Trigonal Cd3Zn4S6Se from first principles

The starting structure is that of ZnS (F-43m), with 1/7 of the S replaced by Se and 3/7 of the Zn replaced by Cd in one ordered arrangement.

Structure relaxed by r2SCAN in a DFT program. Also run on that structure: the hybrid HSE06. Relaxed separately: PBEsol.

Computing times, on virtual CPUs of a shared Intel Xeon server
Method | k-points | One run
r2SCAN | 7×7×7 | 4 min on 2 CPUs
PBEsol | 7×7×7 | 2.6 min on 2 CPUs
r2SCAN+SOC | 7×7×7 | 4.5 min on 6 CPUs
HSE06 | 4×4×4 | 1.9 min on 4 CPUs
DD-RSH-CAM | 4×4×4 | 2.3 min on 4 CPUs
One run is the wall time to compute the 14-atom cell from scratch, at fixed geometry with those k-points, plus any analysis of its bands, orbitals and charges, which differs between methods. One run of DD-RSH-CAM leaves out the run for its permittivity.

The formation energy's elemental references include the S8 molecule.

data_Cd3Zn4S6Se
_symmetry_space_group_name_H-M 'R3m'
_symmetry_Int_Tables_number 160
_cell_length_a 3.973
_cell_length_b 3.973
_cell_length_c 68.895
_cell_angle_alpha 90
_cell_angle_beta 90
_cell_angle_gamma 120
loop_
_atom_site_label
_atom_site_fract_x
_atom_site_fract_y
_atom_site_fract_z
S1 0 0 0.0337
S2 0 0 0.7516
S3 0 0 0.4622
S4 0 0 0.1802
S5 0 0 0.6051
S6 0 0 0.3231
Zn1 0 0 0
Zn2 0 0 0.4285
Zn3 0 0 0.8571
Zn4 0 0 0.5715
Se1 0 0 0.8926
Cd1 0 0 0.7148
Cd2 0 0 0.1434
Cd3 0 0 0.2863

Cd has 4 S at 2.50 to 2.53 Å.

Property | r2SCAN | HSE06 | PBEsol
Band gap (eV) | 1.66 | 2.25 | 1.12
Formation energy (eV/atom) | −0.873 | n/a | −0.701
Volume per atom (Å³) | 22.43 | n/a | 21.93
Mean static permittivity | 9.2 | n/a | n/a
Bulk modulus (GPa) | n/a | n/a | 67
Harmonic-mean electron mass (m_e) | 0.167 | n/a | 0.132

In r2SCAN the gap is direct; the valence edge is mainly Se p and S p; the conduction edge is mainly Zn s and S s.

At 0 K, r2SCAN finds no imaginary vibration at the zone centre.